Computed properties of Sr2WGaO6 (Fm-3m)

This crystal was built from Ba2WInO6 (I4/mmm) by replacing In by Al, then replacing Ba by Sr, then replacing Al by Ga.

Structure relaxed by r2SCAN in our DFT code. Relaxed separately: the hybrid HSE06 (our DFT code), PBEsol (our DFT code) and the machine-learned potential PET-OMAD-S.

Computing times, on virtual CPUs of a shared AMD EPYC server
Method | k-points | One run
r2SCAN (our DFT code) | 8×8×8 | 33 s on 1 CPU
PBEsol (our DFT code) | 8×8×8 | 22 s on 1 CPU
rSCAN (VASP) | 8×8×8 | not given
HSE12s (our DFT code) | 8×8×8 | 35 s on 8 CPUs
HSE06 (our DFT code) | 8×8×8 | 33 s on 8 CPUs
PET-OMAD-S | n/a | 1.4 s on 1 CPU
One run is the wall time to compute the 10-atom cell from scratch, at fixed geometry with those k-points, plus any analysis of its bands, orbitals and charges, which differs between methods.

A machine-learned potential finds that this structure, once disturbed, distorts and gains at least 11 meV per atom. HSE06 tends to make a metal's bands too wide and its moments too large, so a GGA is often nearer to measurement. The density of states is a broadened average over interpolated bands, and can be 20% or more from the value at the Fermi level itself.

The crystal is cubic (Fm-3m). Its primitive cell in extended XYZ format, in Å:
10
Lattice="-2.7747 2.7747 3.924 2.7747 -2.7747 3.924 2.7747 2.7747 -3.924" pbc="T T T"
O 0 0 1.965
O 0 0 5.884
O 1.389 1.389 0
O 1.386 1.386 3.924
O 1.386 -1.386 3.924
O -1.386 1.386 3.924
Ga 0 0 0
Sr 0 2.775 1.962
Sr 2.775 0 1.962
W 0 0 3.924

At 0 K, r2SCAN finds it unstable, with imaginary vibration at the zone centre (down to 41i cm⁻¹).

Property | r2SCAN | HSE06 | PBEsol | PET-OMAD-S
Formation energy (eV/atom) | −2.652 | −2.412 | −2.502 | n/a
Volume per atom (Å³) | 12.08 | 12.04 | 12.00 | 12.05
Bulk modulus (GPa) | n/a | n/a | 182 | 171
Density of states at E_F (states/eV per atom) | 0.59 | 0.49 | 0.57 | n/a
Shear modulus (GPa) | n/a | n/a | 89 | 93
Debye temperature from elasticity (K) | n/a | n/a | 507 | 519
Highest phonon at Γ (cm⁻¹) | 863 | 901 | 853 | 836

It has no band gap in r2SCAN, and the states at the Fermi level are mainly W d and O p. It has none in HSE12s or HSE06 either.